Relaxed structures: CaCO3

Films of CaCO3 with (001) faces were cut to different thicknesses. Each has the bulk's composition, and bare surfaces. The in-plane lattice was held at the bulk's, and all atoms relaxed.

CaCO3 (Pnma), relaxed in HSE06:
{"group": "Pnma", "cell": {"a": 5.771, "b": 4.965, "c": 7.963}, "sites": [["C", "4c", 0.0834, 0.25, 0.2619], ["Ca", "4c", 0.2408, 0.25, 0.915], ["O", "4c", 0.0924, 0.25, 0.4216], ["O", "8d", 0.0858, 0.0272, 0.1807]]}

CaCO3 (Pnma), relaxed in r2SCAN:
{"group": "Pnma", "cell": {"a": 5.694, "b": 4.956, "c": 7.945}, "sites": [["C", "4c", 0.0866, 0.25, 0.2623], ["Ca", "4c", 0.2404, 0.25, 0.9152], ["O", "4c", 0.0972, 0.25, 0.4231], ["O", "8d", 0.0884, 0.0258, 0.1805]]}

CaCO3 (Pnma), relaxed in r2SCAN+D3(BJ):
{"group": "Pnma", "cell": {"a": 5.656, "b": 4.942, "c": 7.912}, "sites": [["C", "4c", 0.0877, 0.25, 0.2627], ["Ca", "4c", 0.24, 0.25, 0.9152], ["O", "4c", 0.099, 0.25, 0.424], ["O", "8d", 0.0894, 0.0253, 0.1805]]}

The (001) surface of CaCO3 (Pnma), 4.0 Å film, relaxed in HSE06:
10
Lattice="5.7691 0 0 0 4.9647 0 0 0 15.7555" pbc="T T F"
O 4.185 1.241 6.035
Ca 4.645 3.724 6.813
C 3.332 1.241 6.98
O 2.919 0.12 7.456
O 2.919 2.362 7.456
O 0.035 0.12 8.299
O 0.035 2.362 8.299
C 0.448 1.241 8.776
Ca 1.76 3.724 8.943
O 1.3 1.241 9.721

The (001) surface of CaCO3 (Pnma), 4.0 Å film, relaxed in PBEsol:
10
Lattice="5.6615 0 0 0 4.9419 0 0 0 15.7555" pbc="T T F"
O 4.166 1.235 6.041
Ca 4.568 3.706 6.806
C 3.268 1.235 6.957
O 2.831 0.105 7.417
O 2.831 2.366 7.417
O 0 0.105 8.339
O 0 2.366 8.339
C 0.438 1.235 8.798
Ca 1.738 3.706 8.949
O 1.335 1.235 9.715

The (001) surface of CaCO3 (Pnma), 4.0 Å film, relaxed in r2SCAN:
10
Lattice="5.6937 0 0 0 4.9559 0 0 0 15.7555" pbc="T T F"
O 4.176 1.239 6.036
Ca 4.599 3.717 6.799
C 3.286 1.239 6.956
O 2.852 0.113 7.416
O 2.852 2.365 7.416
O 0.005 0.113 8.339
O 0.005 2.365 8.339
C 0.439 1.239 8.8
Ca 1.753 3.717 8.957
O 1.329 1.239 9.719

The (001) surface of CaCO3 (Pnma), 4.0 Å film, relaxed in r2SCAN+D3(BJ):
10
Lattice="5.6563 0 0 0 4.9417 0 0 0 15.7555" pbc="T T F"
O 4.172 1.235 6.037
Ca 4.58 3.706 6.797
C 3.261 1.235 6.937
O 2.818 0.11 7.387
O 2.818 2.361 7.387
O 5.646 0.11 8.368
O 5.646 2.361 8.368
C 0.433 1.235 8.818
Ca 1.752 3.706 8.959
O 1.343 1.235 9.718

The (001) surface of CaCO3 (Pnma), 7.9 Å film, relaxed in HSE06:
20
Lattice="5.7691 0 0 0 4.9647 0 0 0 19.7187" pbc="T T F"
O 3.623 1.241 6.454
Ca 4.484 3.724 6.882
O 0.462 0.122 7.421
O 0.462 2.361 7.421
C 3.397 1.241 7.692
C 0.499 1.241 8.031
O 3.332 0.138 8.363
O 3.332 2.344 8.363
Ca 1.494 3.724 9.217
O 0.613 1.241 9.313
O 5.156 3.724 10.405
Ca 4.275 1.241 10.501
O 2.437 2.621 11.356
O 2.437 4.826 11.356
C 5.27 3.724 11.688
C 2.372 3.724 12.027
O 5.307 2.604 12.298
O 5.307 4.843 12.298
Ca 1.285 1.241 12.836
O 2.146 3.724 13.265

The (001) surface of CaCO3 (Pnma), 7.9 Å film, relaxed in PBEsol:
20
Lattice="5.6615 0 0 0 4.9419 0 0 0 19.7187" pbc="T T F"
O 3.572 1.235 6.454
Ca 4.397 3.706 6.879
O 0.476 0.107 7.416
O 0.476 2.364 7.416
C 3.349 1.235 7.703
C 0.508 1.235 8.031
O 3.287 0.125 8.381
O 3.287 2.346 8.381
Ca 1.465 3.706 9.228
O 0.621 1.235 9.325
O 5.041 3.706 10.394
Ca 4.196 1.235 10.491
O 2.374 2.596 11.338
O 2.374 4.817 11.338
C 5.153 3.706 11.688
C 2.313 3.706 12.016
O 5.186 2.578 12.303
O 5.186 4.835 12.303
Ca 1.264 1.235 12.84
O 2.09 3.706 13.265

The (001) surface of CaCO3 (Pnma), 7.9 Å film, relaxed in r2SCAN:
20
Lattice="5.6937 0 0 0 4.9559 0 0 0 19.7187" pbc="T T F"
O 3.579 1.239 6.454
Ca 4.42 3.717 6.864
O 0.477 0.115 7.411
O 0.477 2.363 7.411
C 3.364 1.239 7.701
C 0.512 1.239 8.024
O 3.305 0.132 8.376
O 3.305 2.346 8.376
Ca 1.476 3.717 9.227
O 0.624 1.239 9.314
O 5.07 3.717 10.405
Ca 4.218 1.239 10.492
O 2.388 2.61 11.343
O 2.388 4.824 11.343
C 5.182 3.717 11.694
C 2.33 3.717 12.018
O 5.216 2.593 12.308
O 5.216 4.841 12.308
Ca 1.274 1.239 12.855
O 2.115 3.717 13.264

The (001) surface of CaCO3 (Pnma), 7.9 Å film, relaxed in r2SCAN+D3(BJ):
20
Lattice="5.6563 0 0 0 4.9417 0 0 0 19.7187" pbc="T T F"
O 3.55 1.235 6.458
Ca 4.386 3.706 6.857
O 0.483 0.112 7.403
O 0.483 2.359 7.403
C 3.344 1.235 7.706
C 0.514 1.235 8.017
O 3.29 0.129 8.381
O 3.29 2.342 8.381
Ca 1.464 3.706 9.228
O 0.622 1.235 9.307
O 5.035 3.706 10.412
Ca 4.192 1.235 10.49
O 2.366 2.6 11.337
O 2.366 4.813 11.337
C 5.142 3.706 11.702
C 2.312 3.706 12.013
O 5.174 2.582 12.315
O 5.174 4.83 12.315
Ca 1.271 1.235 12.862
O 2.106 3.706 13.26

The (001) surface of CaCO3 (Pnma), 11.9 Å film, relaxed in HSE06:
30
Lattice="5.7691 0 0 0 4.9647 0 0 0 23.6819" pbc="T T F"
O 3.607 1.241 6.463
Ca 4.468 3.724 6.869
O 0.454 0.121 7.385
O 0.454 2.362 7.385
C 3.393 1.241 7.703
C 0.476 1.241 7.997
O 3.335 0.138 8.374
O 3.335 2.345 8.374
Ca 1.482 3.724 9.198
O 0.56 1.241 9.279
Ca 4.267 1.241 10.527
O 5.187 3.724 10.452
O 2.392 2.618 11.312
O 2.392 4.829 11.312
C 5.273 3.724 11.724
C 2.389 3.724 11.958
O 5.277 2.618 12.37
O 5.277 4.829 12.37
Ca 1.383 1.241 13.155
O 2.303 3.724 13.229
O 3.445 1.241 14.402
Ca 4.367 3.724 14.484
O 0.45 0.138 15.308
O 0.45 2.345 15.308
C 3.361 1.241 15.685
C 0.509 1.241 15.979
O 3.339 0.121 16.297
O 3.339 2.362 16.297
Ca 1.583 3.724 16.813
O 0.722 1.241 17.219

The (001) surface of CaCO3 (Pnma), 11.9 Å film, relaxed in PBEsol:
30
Lattice="5.6615 0 0 0 4.9419 0 0 0 23.6819" pbc="T T F"
O 3.55 1.235 6.474
Ca 4.377 3.706 6.877
O 0.464 0.107 7.39
O 0.464 2.364 7.39
C 3.341 1.235 7.725
C 0.483 1.235 8.007
O 3.285 0.124 8.403
O 3.285 2.347 8.403
Ca 1.449 3.706 9.216
O 0.567 1.235 9.301
O 5.061 3.706 10.439
Ca 4.181 1.235 10.527
O 2.325 2.592 11.31
O 2.325 4.821 11.31
C 5.152 3.706 11.721
C 2.322 3.706 11.961
O 5.156 2.592 12.372
O 5.156 4.821 12.372
Ca 1.351 1.235 13.155
O 2.23 3.706 13.243
O 3.398 1.235 14.381
Ca 4.28 3.706 14.466
O 0.455 0.124 15.279
O 0.455 2.347 15.279
C 3.313 1.235 15.674
C 0.51 1.235 15.957
O 3.295 0.107 16.291
O 3.295 2.364 16.291
Ca 1.546 3.706 16.804
O 0.719 1.235 17.208

The (001) surface of CaCO3 (Pnma), 11.9 Å film, relaxed in r2SCAN:
30
Lattice="5.6937 0 0 0 4.9559 0 0 0 23.6819" pbc="T T F"
O 3.56 1.239 6.469
Ca 4.401 3.717 6.858
O 0.468 0.114 7.383
O 0.468 2.364 7.383
C 3.357 1.239 7.717
C 0.488 1.239 7.997
O 3.304 0.131 8.392
O 3.304 2.347 8.392
Ca 1.46 3.717 9.21
O 0.573 1.239 9.287
O 5.09 3.717 10.442
Ca 4.203 1.239 10.523
O 2.341 2.606 11.314
O 2.341 4.828 11.314
C 5.182 3.717 11.719
C 2.335 3.717 11.962
O 5.188 2.606 12.368
O 5.188 4.828 12.368
Ca 1.357 1.239 13.159
O 2.243 3.717 13.24
O 3.42 1.239 14.395
Ca 4.307 3.717 14.472
O 0.457 0.131 15.29
O 0.457 2.347 15.29
C 3.335 1.239 15.684
C 0.51 1.239 15.965
O 3.314 0.114 16.299
O 3.314 2.364 16.299
Ca 1.554 3.717 16.824
O 0.713 1.239 17.213

The (001) surface of CaCO3 (Pnma), 11.9 Å film, relaxed in r2SCAN+D3(BJ):
30
Lattice="5.6563 0 0 0 4.9417 0 0 0 23.6819" pbc="T T F"
O 3.532 1.235 6.478
Ca 4.367 3.706 6.859
O 0.472 0.111 7.384
O 0.472 2.36 7.384
C 3.336 1.235 7.727
C 0.491 1.235 7.999
O 3.286 0.128 8.403
O 3.286 2.342 8.403
Ca 1.45 3.706 9.218
O 0.573 1.235 9.289
O 5.05 3.706 10.443
Ca 4.175 1.235 10.525
O 2.32 2.596 11.313
O 2.32 4.816 11.313
C 5.142 3.706 11.72
C 2.314 3.706 11.962
O 5.148 2.596 12.369
O 5.148 4.816 12.369
Ca 1.347 1.235 13.157
O 2.222 3.706 13.239
O 3.401 1.235 14.393
Ca 4.278 3.706 14.464
O 0.458 0.128 15.279
O 0.458 2.342 15.279
C 3.319 1.235 15.683
C 0.508 1.235 15.954
O 3.3 0.111 16.298
O 3.3 2.36 16.298
Ca 1.539 3.706 16.823
O 0.704 1.235 17.204

The (001) surface of CaCO3 (Pnma), 15.9 Å film, relaxed in HSE06:
40
Lattice="5.7691 0 0 0 4.9647 0 0 0 27.645" pbc="T T F"
O 3.612 1.241 6.452
Ca 4.473 3.724 6.857
O 0.46 0.121 7.374
O 0.46 2.362 7.374
C 3.4 1.241 7.693
C 0.481 1.241 7.985
O 3.343 0.138 8.364
O 3.343 2.345 8.364
Ca 1.486 3.724 9.19
O 0.562 1.241 9.268
Ca 4.273 1.241 10.516
O 5.197 3.724 10.458
O 2.398 2.618 11.293
O 2.398 4.83 11.293
C 5.276 3.724 11.73
C 2.408 3.724 11.94
O 5.276 2.617 12.375
O 5.276 4.83 12.375
Ca 1.389 1.241 13.141
O 2.347 3.724 13.211
O 3.422 1.241 14.434
Ca 4.381 3.724 14.504
O 0.493 0.135 15.27
O 0.493 2.347 15.27
C 3.361 1.241 15.705
C 0.493 1.241 15.915
O 3.371 0.135 16.352
O 3.371 2.347 16.352
Ca 1.496 3.724 17.129
O 0.572 1.241 17.187
O 5.207 3.724 18.377
Ca 4.283 1.241 18.455
O 2.426 2.62 19.281
O 2.426 4.827 19.281
C 5.288 3.724 19.66
C 2.369 3.724 19.952
O 5.309 2.603 20.271
O 5.309 4.844 20.271
Ca 1.296 1.241 20.788
O 2.157 3.724 21.193

The (001) surface of CaCO3 (Pnma), 15.9 Å film, relaxed in PBEsol:
40
Lattice="5.6615 0 0 0 4.9419 0 0 0 27.645" pbc="T T F"
O 3.554 1.235 6.474
Ca 4.38 3.706 6.877
O 0.467 0.107 7.39
O 0.467 2.364 7.39
C 3.345 1.235 7.726
C 0.485 1.235 8.007
O 3.29 0.124 8.404
O 3.29 2.347 8.404
Ca 1.451 3.706 9.218
O 0.567 1.235 9.301
Ca 4.187 1.235 10.528
O 5.069 3.706 10.455
O 2.332 2.592 11.302
O 2.332 4.821 11.302
C 5.157 3.706 11.737
C 2.341 3.706 11.954
O 5.159 2.592 12.388
O 5.159 4.821 12.388
Ca 1.359 1.235 13.148
O 2.275 3.706 13.235
O 3.386 1.235 14.41
Ca 4.302 3.706 14.497
O 0.502 0.121 15.257
O 0.502 2.35 15.257
C 3.32 1.235 15.691
C 0.504 1.235 15.908
O 3.329 0.121 16.344
O 3.329 2.35 16.344
Ca 1.475 3.706 17.117
O 0.592 1.235 17.19
O 5.094 3.706 18.344
Ca 4.21 1.235 18.427
O 2.372 2.595 19.241
O 2.372 4.818 19.241
C 5.177 3.706 19.638
C 2.317 3.706 19.919
O 5.194 2.578 20.255
O 5.194 4.835 20.255
Ca 1.282 1.235 20.768
O 2.108 3.706 21.171

The (001) surface of CaCO3 (Pnma), 15.9 Å film, relaxed in r2SCAN:
40
Lattice="5.6937 0 0 0 4.9559 0 0 0 27.645" pbc="T T F"
O 3.564 1.239 6.464
Ca 4.406 3.717 6.852
O 0.473 0.114 7.376
O 0.473 2.364 7.376
C 3.363 1.239 7.713
C 0.493 1.239 7.991
O 3.311 0.131 8.388
O 3.311 2.347 8.388
Ca 1.465 3.717 9.207
O 0.575 1.239 9.281
Ca 4.211 1.239 10.52
O 5.101 3.717 10.452
O 2.349 2.606 11.3
O 2.349 4.828 11.3
C 5.188 3.717 11.73
C 2.355 3.717 11.951
O 5.191 2.606 12.379
O 5.191 4.828 12.379
Ca 1.366 1.239 13.147
O 2.286 3.717 13.228
O 3.407 1.239 14.417
Ca 4.328 3.717 14.498
O 0.503 0.128 15.266
O 0.503 2.35 15.266
C 3.339 1.239 15.694
C 0.506 1.239 15.915
O 3.345 0.128 16.345
O 3.345 2.35 16.345
Ca 1.483 3.717 17.125
O 0.593 1.239 17.193
Ca 4.229 1.239 18.438
O 5.118 3.717 18.364
O 2.383 2.609 19.257
O 2.383 4.825 19.257
C 5.201 3.717 19.654
C 2.331 3.717 19.932
O 5.221 2.592 20.269
O 5.221 4.842 20.269
Ca 1.288 1.239 20.793
O 2.129 3.717 21.181

The (001) surface of CaCO3 (Pnma), 15.9 Å film, relaxed in r2SCAN+D3(BJ):
40
Lattice="5.6563 0 0 0 4.9417 0 0 0 27.645" pbc="T T F"
O 3.538 1.235 6.483
Ca 4.374 3.706 6.862
O 0.479 0.111 7.386
O 0.479 2.36 7.386
C 3.344 1.235 7.732
C 0.498 1.235 8.001
O 3.295 0.128 8.408
O 3.295 2.342 8.408
Ca 1.456 3.706 9.222
O 0.578 1.235 9.291
Ca 4.183 1.235 10.529
O 5.061 3.706 10.459
O 2.328 2.596 11.309
O 2.328 4.816 11.309
C 5.149 3.706 11.736
C 2.334 3.706 11.959
O 5.152 2.596 12.385
O 5.152 4.817 12.385
Ca 1.356 1.235 13.151
O 2.263 3.706 13.235
O 3.394 1.235 14.41
Ca 4.301 3.706 14.494
O 0.504 0.125 15.26
O 0.504 2.346 15.26
C 3.323 1.235 15.686
C 0.507 1.235 15.909
O 3.328 0.125 16.337
O 3.328 2.346 16.337
Ca 1.473 3.706 17.116
O 0.596 1.235 17.186
Ca 4.2 1.235 18.423
O 5.079 3.706 18.354
O 2.361 2.599 19.237
O 2.361 4.813 19.237
C 5.159 3.706 19.644
C 2.313 3.706 19.913
O 5.177 2.582 20.259
O 5.177 4.831 20.259
Ca 1.282 1.235 20.783
O 2.118 3.706 21.162
